Relaxed structures: ZnWO4

In ZnWO4, one W atom in 4 was replaced by V or Ta. All runs used one cell of 24 atoms, in which the atoms and the lattice relaxed.

Ta substituting for W in ZnWO4 (P2/c), 1 in 4, spin-polarized, relaxed in PBE (VASP):
24
Lattice="-4.657 0 -4.9819 4.806 0 -5.0259 4.7315 -5.8237 -0.022" pbc="T T T"
Zn 2.496 -3.927 -8.768
W 0.125 -1.033 -8.74
O 1.326 -2.157 -7.983
O 5.861 -5.21 -7.907
O -0.929 -0.637 -7.188
O 3.555 -3.605 -7.077
Ta 4.825 -4.76 -6.277
Zn 2.494 -1.915 -6.27
O 1.289 -3.662 -5.489
O 6.094 -3.605 -5.477
O -3.651 -0.622 -5.307
O 1.115 -0.637 -5.321
O 8.507 -5.203 -4.733
O 3.788 -5.21 -4.647
O -1.14 -2.157 -4.527
O 3.586 -2.173 -4.532
Zn 2.422 -3.978 -3.764
W 0.061 -1.033 -3.77
O 1.257 -2.173 -2.996
O 5.799 -5.203 -2.839
O -0.969 -0.622 -2.177
O 3.554 -3.662 -2.039
W 4.75 -4.789 -1.273
Zn 2.349 -1.915 -1.258
